Relaxed structures: Y2ScInN4

One point defect at a time was put into Y2ScInN4: In vacancy; Y vacancy; Y interstitial. The perfect cell has 32 atoms. Its lattice was held, and the atoms relaxed.

A neutral In vacancy in Y2ScInN4 (I4/mmm), 32-atom cell, spin-polarized, relaxed in PBE:
{"group": "I4/mmm", "cell": {"a": 6.743, "c": 19.178}, "sites": [["In", "2b", 0, 0, 0.5], ["In", "4d", 0, 0.5, 0.25], ["N", "4e", 0, 0, 0.1399], ["N", "4e", 0, 0, 0.3644], ["N", "8f", 0.25, 0.25, 0.25], ["N", "8g", 0, 0.5, 0.1164], ["N", "8h", 0.2352, 0.2352, 0.5], ["Sc", "4c", 0, 0.5, 0], ["Sc", "4e", 0, 0, 0.2513], ["Y", "16m", 0.247, 0.247, 0.1232]]}

A neutral Y vacancy in Y2ScInN4 (I4/mmm), 32-atom cell, spin-polarized, relaxed in PBE:
{"group": "I-42m", "cell": {"a": 6.743, "c": 19.178}, "sites": [["In", "8i", 0.2435, 0.2435, 0.1168], ["N", "4e", 0, 0, 0.1305], ["N", "4e", 0, 0, 0.376], ["N", "8h", 0, 0.5, 0.1241], ["N", "8i", 0.2398, 0.2398, 0.4922], ["N", "8i", 0.2493, 0.2493, 0.7601], ["Sc", "8i", 0.2396, 0.2396, 0.8772], ["Y", "2b", 0, 0, 0.5], ["Y", "4c", 0, 0.5, 0], ["Y", "4d", 0, 0.5, 0.25], ["Y", "4e", 0, 0, 0.2544]]}

A neutral Y interstitial in Y2ScInN4 (I4/mmm), 32-atom cell, relaxed in PBE:
33
Lattice="0 0 -6.7428 3.8786 5.5157 0 5.9045 -8.2735 3.3714" pbc="T T T"
N 0.945 1.312 -5.217
Y 4.994 2.743 -5.151
N 4.864 -1.38 -5.051
Y 2.891 0.036 -5.069
N 2.956 4.161 -5.094
Sc 7.758 -5.588 -3.371
N 5.987 -4.268 -3.371
In 3.819 -2.655 -3.371
N 1.813 -1.29 -3.371
N 7.536 -1.309 -3.371
Sc 5.685 -0.171 -3.371
N 4.208 1.231 -3.371
In 2.791 2.767 -3.371
Sc 3.811 5.21 -3.371
Y 4.57 -5.395 -1.873
N 2.917 -4.065 -1.652
Y 6.82 -2.813 -1.68
N 4.864 -1.38 -1.692
Y 2.891 0.036 -1.673
Y 4.994 2.743 -1.592
N 2.956 4.161 -1.649
N 0.945 1.312 -1.526
Y 6.229 -6.029 0
N 5.628 -3.945 0
Sc 3.946 -2.665 0
N 8.047 -1.502 0
N 2.147 -1.43 0
In 0.014 -0.018 0
In 5.76 0.005 0
N 3.763 1.496 0
N 2.917 -4.065 1.652
Y 6.82 -2.813 1.68
Y 4.57 -5.395 1.873
